Relaxed structures: Al4C3

In Al4C3, one Al atom in 28 (site 1 of 2) was replaced by Sb or Bi. All runs used one cell of 49 atoms, in which the atoms and the lattice relaxed.

Sb substituting for Al (site 1 of 2) in Al4C3 (R-3m), 1 in 28, relaxed in r2SCAN (VASP):
{"group": "R3", "cell": {"a": 8.873, "c": 24.999}, "sites": [["Al", "3a", 0, 0, 0.1533], ["Al", "3a", 0, 0, 0.5633], ["Al", "3a", 0, 0, 0.7282], ["Al", "9b", 0.0443, 0.8068, 0.8187], ["Al", "9b", 0.0447, 0.8096, 0.6548], ["Al", "9b", 0.0476, 0.809, 0.3943], ["Al", "9b", 0.0498, 0.8091, 0.2291], ["Al", "9b", 0.1337, 0.4191, 0.5588], ["Al", "9b", 0.1375, 0.4222, 0.734], ["Al", "9b", 0.1455, 0.4328, 0.9879], ["Al", "9b", 0.1508, 0.4328, 0.1513], ["C", "3a", 0, 0, 0.0741], ["C", "3a", 0, 0, 0.6408], ["C", "3a", 0, 0, 0.8576], ["C", "9b", 0.0464, 0.8092, 0.7409], ["C", "9b", 0.0468, 0.8081, 0.3069], ["C", "9b", 0.0479, 0.811, 0.5229], ["C", "9b", 0.1335, 0.4175, 0.6371], ["C", "9b", 0.1442, 0.4304, 0.8554], ["C", "9b", 0.1443, 0.4302, 0.0738], ["Sb", "3a", 0, 0, 0.9847]]}

Sb substituting for Al (site 1 of 2) in Al4C3 (R-3m), 1 in 28, relaxed in PBEsol (VASP):
{"group": "R3", "cell": {"a": 8.88, "c": 25.086}, "sites": [["Al", "3a", 0, 0, 0.2754], ["Al", "3a", 0, 0, 0.7002], ["Al", "3a", 0, 0, 0.8651], ["Al", "9b", 0.0461, 0.2339, 0.1075], ["Al", "9b", 0.0478, 0.2469, 0.5363], ["Al", "9b", 0.0486, 0.2443, 0.3609], ["Al", "9b", 0.0509, 0.2334, 0.9441], ["Al", "9b", 0.1405, 0.7107, 0.2767], ["Al", "9b", 0.1423, 0.7156, 0.866], ["Al", "9b", 0.1424, 0.7143, 0.7007], ["Al", "9b", 0.1429, 0.7115, 0.4406], ["C", "3a", 0, 0, 0.3547], ["C", "3a", 0, 0, 0.5709], ["C", "3a", 0, 0, 0.7876], ["C", "9b", 0.0468, 0.2363, 0.24], ["C", "9b", 0.0474, 0.2364, 0.0215], ["C", "9b", 0.0494, 0.2494, 0.4582], ["C", "9b", 0.1415, 0.7135, 0.7883], ["C", "9b", 0.1425, 0.7129, 0.3544], ["C", "9b", 0.1442, 0.7144, 0.5723], ["Sb", "3a", 0, 0, 0.4439]]}

Sb substituting for Al (site 1 of 2) in Al4C3 (R-3m), 1 in 28, relaxed in SOGGA (VASP):
{"group": "R3", "cell": {"a": 8.872, "c": 25.025}, "sites": [["Al", "3a", 0, 0, 0.1349], ["Al", "3a", 0, 0, 0.2998], ["Al", "3a", 0, 0, 0.7243], ["Al", "9b", 0.0441, 0.8072, 0.39], ["Al", "9b", 0.0446, 0.8094, 0.226], ["Al", "9b", 0.0477, 0.8091, 0.966], ["Al", "9b", 0.049, 0.8091, 0.8006], ["Al", "9b", 0.134, 0.4195, 0.1305], ["Al", "9b", 0.1376, 0.4223, 0.3055], ["Al", "9b", 0.1457, 0.4329, 0.5592], ["Al", "9b", 0.1508, 0.4332, 0.7226], ["C", "3a", 0, 0, 0.2124], ["C", "3a", 0, 0, 0.4294], ["C", "3a", 0, 0, 0.645], ["C", "9b", 0.0462, 0.8092, 0.3122], ["C", "9b", 0.0469, 0.8082, 0.8784], ["C", "9b", 0.0478, 0.811, 0.0944], ["C", "9b", 0.1334, 0.4175, 0.2088], ["C", "9b", 0.1439, 0.4304, 0.4266], ["C", "9b", 0.1445, 0.4303, 0.645], ["Sb", "3a", 0, 0, 0.556]]}

Bi substituting for Al (site 1 of 2) in Al4C3 (R-3m), 1 in 28, relaxed in r2SCAN (VASP):
{"group": "R3", "cell": {"a": 8.94, "c": 25.007}, "sites": [["Al", "3a", 0, 0, 0.1523], ["Al", "3a", 0, 0, 0.5646], ["Al", "3a", 0, 0, 0.7286], ["Al", "9b", 0.0393, 0.8089, 0.6551], ["Al", "9b", 0.0446, 0.8069, 0.3947], ["Al", "9b", 0.0465, 0.8097, 0.8191], ["Al", "9b", 0.0479, 0.8088, 0.2302], ["Al", "9b", 0.1239, 0.4052, 0.5605], ["Al", "9b", 0.139, 0.4231, 0.7301], ["Al", "9b", 0.1434, 0.4379, 0.9882], ["Al", "9b", 0.1511, 0.4311, 0.1504], ["Bi", "3a", 0, 0, 0.9776], ["C", "3a", 0, 0, 0.0749], ["C", "3a", 0, 0, 0.6419], ["C", "3a", 0, 0, 0.8585], ["C", "9b", 0.039, 0.804, 0.3075], ["C", "9b", 0.0453, 0.8103, 0.5229], ["C", "9b", 0.0461, 0.8089, 0.7417], ["C", "9b", 0.1138, 0.3905, 0.6369], ["C", "9b", 0.1425, 0.4307, 0.0737], ["C", "9b", 0.1437, 0.4321, 0.8561]]}

Bi substituting for Al (site 1 of 2) in Al4C3 (R-3m), 1 in 28, relaxed in PBEsol (VASP):
{"group": "R3", "cell": {"a": 8.923, "c": 25.146}, "sites": [["Al", "3a", 0, 0, 0.1358], ["Al", "3a", 0, 0, 0.3002], ["Al", "3a", 0, 0, 0.7249], ["Al", "9b", 0.0415, 0.8091, 0.2264], ["Al", "9b", 0.0455, 0.8079, 0.3903], ["Al", "9b", 0.0457, 0.8076, 0.9662], ["Al", "9b", 0.0498, 0.8091, 0.8014], ["Al", "9b", 0.1274, 0.4105, 0.1306], ["Al", "9b", 0.1392, 0.4238, 0.3047], ["Al", "9b", 0.144, 0.4359, 0.5594], ["Al", "9b", 0.152, 0.4328, 0.722], ["Bi", "3a", 0, 0, 0.5515], ["C", "3a", 0, 0, 0.2132], ["C", "3a", 0, 0, 0.4297], ["C", "3a", 0, 0, 0.6473], ["C", "9b", 0.0417, 0.8053, 0.8788], ["C", "9b", 0.0458, 0.8106, 0.094], ["C", "9b", 0.0463, 0.809, 0.3128], ["C", "9b", 0.1193, 0.3982, 0.2072], ["C", "9b", 0.1431, 0.4306, 0.6451], ["C", "9b", 0.144, 0.4313, 0.427]]}

Bi substituting for Al (site 1 of 2) in Al4C3 (R-3m), 1 in 28, relaxed in SOGGA (VASP):
{"group": "R3", "cell": {"a": 8.909, "c": 25.083}, "sites": [["Al", "3a", 0, 0, 0.2752], ["Al", "3a", 0, 0, 0.6997], ["Al", "3a", 0, 0, 0.8644], ["Al", "9b", 0.0422, 0.2309, 0.1072], ["Al", "9b", 0.0487, 0.2431, 0.3616], ["Al", "9b", 0.0498, 0.2551, 0.5363], ["Al", "9b", 0.0522, 0.2336, 0.9446], ["Al", "9b", 0.1412, 0.7127, 0.7004], ["Al", "9b", 0.1412, 0.7117, 0.2763], ["Al", "9b", 0.1424, 0.7162, 0.8655], ["Al", "9b", 0.1424, 0.7084, 0.4402], ["Bi", "3a", 0, 0, 0.4482], ["C", "3a", 0, 0, 0.3531], ["C", "3a", 0, 0, 0.5701], ["C", "3a", 0, 0, 0.7869], ["C", "9b", 0.0462, 0.2354, 0.2399], ["C", "9b", 0.0462, 0.2361, 0.0217], ["C", "9b", 0.0536, 0.2656, 0.4592], ["C", "9b", 0.1391, 0.7093, 0.7879], ["C", "9b", 0.1424, 0.7129, 0.354], ["C", "9b", 0.144, 0.7128, 0.5726]]}
